Relaxed structures: FePt6Pd

In FePt6Pd, every Pd atom was replaced by Ni, Ag or Au. Each began in the structure of FePt6Pd, and the atoms and the lattice relaxed within its symmetry.

FePt6Pd (P4/mmm), spin-polarized, relaxed in LDA (GPAW):
{"group": "P4/mmm", "cell": {"a": 3.849, "c": 7.685}, "sites": [["Fe", "1a", 0, 0, 0], ["Pd", "1b", 0, 0, 0.5], ["Pt", "1c", 0.5, 0.5, 0], ["Pt", "1d", 0.5, 0.5, 0.5], ["Pt", "4i", 0, 0.5, 0.2419]]}

FePt6Ni (P4/mmm), spin-polarized, relaxed in PBEsol (VASP):
{"group": "P4/mmm", "cell": {"a": 3.84, "c": 7.655}, "sites": [["Fe", "1a", 0, 0, 0], ["Ni", "1b", 0, 0, 0.5], ["Pt", "1c", 0.5, 0.5, 0], ["Pt", "1d", 0.5, 0.5, 0.5], ["Pt", "4i", 0, 0.5, 0.2494]]}

FePt6Au (P4/mmm), spin-polarized, relaxed in LDA (GPAW) (doubtful):
{"group": "P4/mmm", "cell": {"a": 3.872, "c": 7.778}, "sites": [["Au", "1b", 0, 0, 0.5], ["Fe", "1a", 0, 0, 0], ["Pt", "1c", 0.5, 0.5, 0], ["Pt", "1d", 0.5, 0.5, 0.5], ["Pt", "4i", 0, 0.5, 0.237]]}
